Relaxed structures: Ba4CaTe5

In Ba4CaTe5, every Te atom was replaced by S or Se. Each began in the structure of Ba4CaTe5, and the atoms and the lattice relaxed within its symmetry.

Ba4CaTe5 (R-3m), relaxed in LDA (Quantum ESPRESSO):
{"group": "R-3m", "cell": {"a": 4.764, "c": 58.492}, "sites": [["Ba", "6c", 0, 0, 0.2013], ["Ba", "6c", 0, 0, 0.396], ["Ca", "3a", 0, 0, 0], ["Te", "3b", 0, 0, 0.5], ["Te", "6c", 0, 0, 0.0973], ["Te", "6c", 0, 0, 0.3054]]}

Ba4CaTe5 (R-3m), relaxed in optB88-vdW (CP2K):
{"group": "R-3m", "cell": {"a": 4.878, "c": 59.969}, "sites": [["Ba", "6c", 0, 0, 0.2012], ["Ba", "6c", 0, 0, 0.3963], ["Ca", "3a", 0, 0, 0], ["Te", "3b", 0, 0, 0.5], ["Te", "6c", 0, 0, 0.0975], ["Te", "6c", 0, 0, 0.3053]]}

Ba4CaS5 (R-3m), relaxed in PBEsol (our DFT code):
{"group": "R-3m", "cell": {"a": 4.376, "c": 53.795}, "sites": [["Ba", "6c", 0, 0, 0.2014], ["Ba", "6c", 0, 0, 0.3959], ["Ca", "3a", 0, 0, 0], ["S", "3b", 0, 0, 0.5], ["S", "6c", 0, 0, 0.0972], ["S", "6c", 0, 0, 0.3054]]}

Ba4CaS5 (R-3m), relaxed in r2SCAN (our DFT code):
{"group": "R-3m", "cell": {"a": 4.436, "c": 54.584}, "sites": [["Ba", "6c", 0, 0, 0.2014], ["Ba", "6c", 0, 0, 0.3959], ["Ca", "3a", 0, 0, 0], ["S", "3b", 0, 0, 0.5], ["S", "6c", 0, 0, 0.0973], ["S", "6c", 0, 0, 0.3054]]}

Ba4CaSe5 (R-3m), relaxed in r2SCAN (our DFT code):
{"group": "R-3m", "cell": {"a": 4.597, "c": 56.486}, "sites": [["Ba", "6c", 0, 0, 0.2013], ["Ba", "6c", 0, 0, 0.3961], ["Ca", "3a", 0, 0, 0], ["Se", "3b", 0, 0, 0.5], ["Se", "6c", 0, 0, 0.0974], ["Se", "6c", 0, 0, 0.3052]]}

Ba4CaSe5 (R-3m), relaxed in LDA (Quantum ESPRESSO):
{"group": "R-3m", "cell": {"a": 4.489, "c": 55.139}, "sites": [["Ba", "6c", 0, 0, 0.2014], ["Ba", "6c", 0, 0, 0.3957], ["Ca", "3a", 0, 0, 0], ["Se", "3b", 0, 0, 0.5], ["Se", "6c", 0, 0, 0.0972], ["Se", "6c", 0, 0, 0.3056]]}

Ba4CaSe5 (R-3m), relaxed in optB88-vdW (CP2K):
{"group": "R-3m", "cell": {"a": 4.62, "c": 56.693}, "sites": [["Ba", "6c", 0, 0, 0.2014], ["Ba", "6c", 0, 0, 0.396], ["Ca", "3a", 0, 0, 0], ["Se", "3b", 0, 0, 0.5], ["Se", "6c", 0, 0, 0.0973], ["Se", "6c", 0, 0, 0.3055]]}

Ba4CaSe5 (R-3m), held on the lattice of Ba4CaTe5, relaxed in HSE06 (our DFT code):
{"group": "R-3m", "cell": {"a": 4.885, "c": 59.93}, "sites": [["Ba", "6c", 0, 0, 0.2011], ["Ba", "6c", 0, 0, 0.3968], ["Ca", "3a", 0, 0, 0], ["Se", "3b", 0, 0, 0.5], ["Se", "6c", 0, 0, 0.0979], ["Se", "6c", 0, 0, 0.3043]]}

Ba4CaSe5 (R-3m), held on the lattice of Ba4CaTe5, relaxed in PBEsol (our DFT code):
{"group": "R-3m", "cell": {"a": 4.815, "c": 59.067}, "sites": [["Ba", "6c", 0, 0, 0.2011], ["Ba", "6c", 0, 0, 0.3967], ["Ca", "3a", 0, 0, 0], ["Se", "3b", 0, 0, 0.5], ["Se", "6c", 0, 0, 0.0978], ["Se", "6c", 0, 0, 0.3044]]}

Ba4CaSe5 (R-3m), held on the lattice of Ba4CaTe5, relaxed in r2SCAN (our DFT code):
{"group": "R-3m", "cell": {"a": 4.895, "c": 60.114}, "sites": [["Ba", "6c", 0, 0, 0.2011], ["Ba", "6c", 0, 0, 0.3967], ["Ca", "3a", 0, 0, 0], ["Se", "3b", 0, 0, 0.5], ["Se", "6c", 0, 0, 0.0978], ["Se", "6c", 0, 0, 0.3044]]}
